Relaxed structures: PbSn4Se5

One point defect at a time was put into PbSn4Se5: Se vacancy (next to 1 Pb and 5 Sn); Pb-on-Se antisite (next to 2 Pb and 4 Sn); H interstitial. The perfect cell has 30 atoms. Its lattice was held, and the atoms relaxed.

A neutral Se vacancy (next to 1 Pb and 5 Sn) in PbSn4Se5 (C2/m), 30-atom cell, relaxed in r2SCAN (our DFT code):
29
Lattice="7.0963 -6.4153 0.0021 7.0963 6.4153 0.0021 -5.164 0 9.1206" pbc="T T T"
Pb 7.121 -2.185 0.012
Pb 7.121 2.185 0.012
Pb 0.144 0 0.2
Se 4.942 0 0.821
Se 5.185 -4.271 1.097
Se 5.185 4.271 1.097
Sn 2.915 -1.748 1.703
Sn 2.915 1.748 1.703
Sn 10.513 0 1.849
Se 8.351 -2.129 2.88
Se 8.351 2.129 2.88
Sn 6.457 -4.206 3.577
Sn 6.457 4.206 3.577
Sn 6.535 0 3.702
Se 11.448 0 4.472
Se 4.657 -2.322 4.64
Se 4.657 2.322 4.64
Sn 2.594 -4.316 5.378
Sn 2.594 4.316 5.378
Sn 2.499 0 5.502
Se 7.662 0 6.278
Se 0.707 -2.053 6.468
Se 0.707 2.053 6.468
Sn 5.825 -2.134 7.191
Sn 5.825 2.134 7.191
Sn -1.169 0 7.259
Se 3.841 0 7.885
Se 3.925 -4.22 8.271
Se 3.925 4.22 8.271

A neutral Se vacancy (next to 1 Pb and 5 Sn) in PbSn4Se5 (C2/m), 30-atom cell, relaxed in PBEsol (our DFT code):
29
Lattice="7.0098 -6.3411 0.0042 7.0098 6.3411 0.0042 -5.0983 0 9.01" pbc="T T T"
Pb 0.009 0 0.182
Se 5.034 0 0.919
Se 4.967 -4.155 0.966
Se 4.967 4.155 0.966
Sn 3.082 -2.017 1.846
Sn 10.165 0 1.831
Sn 3.082 2.017 1.846
Se 8.288 -2.126 2.753
Se 8.288 2.126 2.753
Sn 6.406 -4.3 3.548
Sn 6.406 4.3 3.548
Sn 6.385 0 3.65
Se 4.536 -2.188 4.465
Se 11.447 0 4.485
Se 4.536 2.188 4.465
Sn 2.558 -4.232 5.422
Sn 2.613 0 5.354
Sn 2.558 4.232 5.422
Se 0.665 -2.079 6.236
Se 0.665 2.079 6.236
Se 7.654 0 6.347
Sn 5.769 -2.158 7.188
Sn -1.247 0 7.207
Sn 5.769 2.158 7.188
Se 3.86 0 7.957
Se 3.861 -4.253 8.116
Se 3.861 4.253 8.116
Pb 1.907 -2.112 9.011
Pb 1.907 2.112 9.011

A neutral Se vacancy (next to 1 Pb and 5 Sn) in PbSn4Se5 (C2/m), 30-atom cell, relaxed in LDA (CP2K):
29
Lattice="6.943 -6.2751 0.0028 6.943 6.2751 0.0028 -5.0515 0 8.9223" pbc="T T T"
Pb 0.011 0 0.173
Se 5 0 0.895
Se 4.933 -4.115 0.951
Se 4.933 4.115 0.951
Sn 3.057 -2.002 1.823
Sn 10.078 0 1.815
Sn 3.057 2.002 1.823
Se 8.205 -2.109 2.71
Se 8.205 2.109 2.71
Sn 6.359 -4.271 3.507
Sn 6.359 4.271 3.507
Sn 6.322 0 3.61
Se 4.487 -2.159 4.423
Se 11.334 0 4.436
Se 4.487 2.159 4.423
Sn 2.589 0 5.313
Sn 2.531 -4.185 5.371
Sn 2.531 4.185 5.371
Se 0.649 -2.066 6.187
Se 0.649 2.066 6.187
Se 7.574 0 6.283
Sn 5.71 -2.132 7.122
Sn -1.235 0 7.147
Sn 5.71 2.132 7.122
Se 3.807 0 7.892
Se 3.806 -4.209 8.031
Se 3.806 4.209 8.031
Pb 1.89 -2.088 8.921
Pb 1.89 2.088 8.921

A neutral Pb-on-Se antisite (next to 2 Pb and 4 Sn) in PbSn4Se5 (C2/m), 30-atom cell, relaxed in r2SCAN (our DFT code):
30
Lattice="7.0963 -6.4153 0.0021 7.0963 6.4153 0.0021 -5.164 0 9.1206" pbc="T T T"
Se 5.08 -4.309 1.002
Pb 5.079 0 0.998
Se 5.08 4.309 1.002
Sn 3.231 -2.213 1.719
Sn 3.231 2.213 1.719
Sn 10.358 0 1.756
Se 1.18 0 2.813
Se 8.344 -2.084 2.906
Se 8.344 2.084 2.906
Sn 6.444 -4.315 3.624
Sn 6.686 0 3.567
Sn 6.444 4.315 3.624
Se 4.422 -2.158 4.67
Se -2.531 0 4.659
Se 4.422 2.158 4.67
Sn 2.61 0 5.397
Sn 2.613 -4.195 5.454
Sn 2.613 4.195 5.454
Se 7.562 0 6.318
Se 0.628 -2.175 6.381
Se 0.628 2.175 6.381
Sn 5.828 -2.128 7.184
Sn -1.299 0 7.211
Sn 5.828 2.128 7.184
Se 3.97 -4.362 8.233
Se 3.97 4.362 8.233
Se 3.911 0 8.275
Pb 1.966 -2.144 9.074
Pb -5.115 0 9.062
Pb 1.966 2.144 9.074

A neutral Pb-on-Se antisite (next to 2 Pb and 4 Sn) in PbSn4Se5 (C2/m), 30-atom cell, relaxed in PBEsol (our DFT code):
30
Lattice="7.0098 -6.3411 0.0042 7.0098 6.3411 0.0042 -5.0983 0 9.01" pbc="T T T"
Se 5.012 -4.259 0.933
Se 5.012 4.259 0.933
Pb 5.001 0 0.957
Sn 3.146 -2.173 1.816
Sn 10.195 0 1.818
Sn 3.146 2.173 1.816
Se 8.241 -2.085 2.802
Se 1.244 0 2.761
Se 8.241 2.085 2.802
Sn 6.362 -4.235 3.597
Sn 6.463 0 3.602
Sn 6.362 4.235 3.597
Se 4.435 -2.122 4.534
Se -2.546 0 4.518
Se 4.435 2.122 4.534
Sn 2.578 -4.195 5.423
Sn 2.578 0 5.397
Sn 2.578 4.195 5.423
Se 0.632 -2.123 6.252
Se 7.613 0 6.277
Se 0.632 2.123 6.252
Sn -1.26 0 7.143
Sn 5.767 -2.109 7.179
Sn 5.767 2.109 7.179
Se 3.916 -4.263 8.069
Se 3.884 0 8.108
Se 3.916 4.263 8.069
Pb 1.941 -2.133 9
Pb -5.079 0 8.993
Pb 1.941 2.133 9

A neutral Pb-on-Se antisite (next to 2 Pb and 4 Sn) in PbSn4Se5 (C2/m), 30-atom cell, relaxed in LDA (CP2K):
30
Lattice="6.943 -6.2751 0.0028 6.943 6.2751 0.0028 -5.0515 0 8.9223" pbc="T T T"
Se 4.972 -4.211 0.925
Pb 4.977 0 0.943
Se 4.972 4.211 0.925
Sn 3.145 -2.125 1.766
Sn 10.107 0 1.793
Sn 3.145 2.125 1.766
Se 1.224 0 2.729
Se 8.163 -2.065 2.768
Se 8.163 2.065 2.768
Sn 6.409 0 3.537
Sn 6.311 -4.194 3.556
Sn 6.311 4.194 3.556
Se 4.384 -2.1 4.498
Se -2.525 0 4.478
Se 4.384 2.1 4.498
Sn 2.556 0 5.341
Sn 2.553 -4.149 5.361
Sn 2.553 4.149 5.361
Se 0.615 -2.103 6.208
Se 7.528 0 6.23
Se 0.615 2.103 6.208
Sn 5.713 -2.085 7.104
Sn -1.258 0 7.106
Sn 5.713 2.085 7.104
Se 3.856 -4.219 8.005
Se 3.826 0 8.037
Se 3.856 4.219 8.005
Pb 1.908 -2.089 8.916
Pb -5.027 0 8.896
Pb 1.908 2.089 8.916

A neutral H interstitial in PbSn4Se5 (C2/m), 30-atom cell, relaxed in r2SCAN (our DFT code):
31
Lattice="7.0963 -6.4153 0.0021 7.0963 6.4153 0.0021 -5.164 0 9.1206" pbc="T T T"
Se 5.116 -4.261 0.751
Se 5.116 4.261 0.751
Se 4.997 0 1.002
Sn 10.423 0 1.835
Sn 3.212 -2.077 1.88
Sn 3.212 2.077 1.88
Se 8.344 -2.061 2.649
Se 8.344 2.061 2.649
Se 1.31 0 2.683
Sn 6.459 -4.181 3.565
Sn 6.542 0 3.646
Sn 6.459 4.181 3.565
Se 4.478 -2.189 4.448
Se -2.487 0 4.395
Se 4.478 2.189 4.448
Sn 2.773 -4.323 5.463
Sn 2.773 4.323 5.463
Sn 2.419 0 5.767
Se 0.618 -2.379 6.083
Se 0.618 2.379 6.083
Se 7.741 0 6.265
Sn 5.897 -2.084 7.262
Sn -0.735 0 7.316
Sn 5.897 2.084 7.262
H 1.219 0 7.453
Se 3.914 -4.213 8.064
Se 4.034 0 8.124
Se 3.914 4.213 8.064
Pb 2.029 -2.146 9.065
Pb -5.056 0 9.085
Pb 2.029 2.146 9.065

A neutral H interstitial in PbSn4Se5 (C2/m), 30-atom cell, relaxed in PBEsol (our DFT code):
31
Lattice="7.0098 -6.3411 0.0042 7.0098 6.3411 0.0042 -5.0983 0 9.01" pbc="T T T"
Se 5.066 -4.185 0.799
Se 5.066 4.185 0.799
Se 4.975 0 1.015
Sn 3.152 -2.103 1.802
Sn 10.27 0 1.79
Sn 3.152 2.103 1.802
Se 8.282 -2.05 2.635
Se 8.282 2.05 2.635
Se 1.273 0 2.714
Sn 6.379 -4.153 3.488
Sn 6.379 4.153 3.488
Sn 6.394 0 3.594
Se -2.414 0 4.39
Se 4.434 -2.114 4.454
Se 4.434 2.114 4.454
Sn 2.698 -4.292 5.364
Sn 2.698 4.292 5.364
Sn 2.432 0 5.601
Se 0.64 -2.346 6.045
Se 0.64 2.346 6.045
Se 7.691 0 6.218
Sn 5.802 -2.087 7.137
Sn 5.802 2.087 7.137
Sn -0.803 0 7.195
H 1.226 0 7.412
Se 3.92 -4.195 8.011
Se 3.92 4.195 8.011
Se 4.023 0 8.063
Pb 1.958 -2.059 8.89
Pb 1.958 2.059 8.89
Pb -5.014 0 8.963

A neutral H interstitial in PbSn4Se5 (C2/m), 30-atom cell, relaxed in LDA (CP2K):
31
Lattice="6.943 -6.2751 0.0028 6.943 6.2751 0.0028 -5.0515 0 8.9223" pbc="T T T"
Se 5.019 -4.153 0.781
Se 5.019 4.153 0.781
Se 4.943 0 0.973
Sn 3.143 -2.062 1.791
Sn 10.192 0 1.78
Sn 3.143 2.062 1.791
Se 8.2 -2.037 2.591
Se 8.2 2.037 2.591
Se 1.255 0 2.661
Sn 6.324 -4.099 3.472
Sn 6.324 4.099 3.472
Sn 6.355 0 3.556
Se -2.403 0 4.334
Se 4.384 -2.092 4.4
Se 4.384 2.092 4.4
Sn 2.674 -4.244 5.323
Sn 2.674 4.244 5.323
Sn 2.407 0 5.566
Se 0.616 -2.358 5.988
Se 0.616 2.358 5.988
Se 7.602 0 6.15
Sn 5.748 -2.051 7.083
Sn -0.778 0 7.131
Sn 5.748 2.051 7.083
H 1.172 0 7.233
Se 3.859 -4.153 7.93
Se 3.859 4.153 7.93
Se 3.931 0 7.987
Pb 1.973 -2.086 8.839
Pb 1.973 2.086 8.839
Pb -4.964 0 8.893
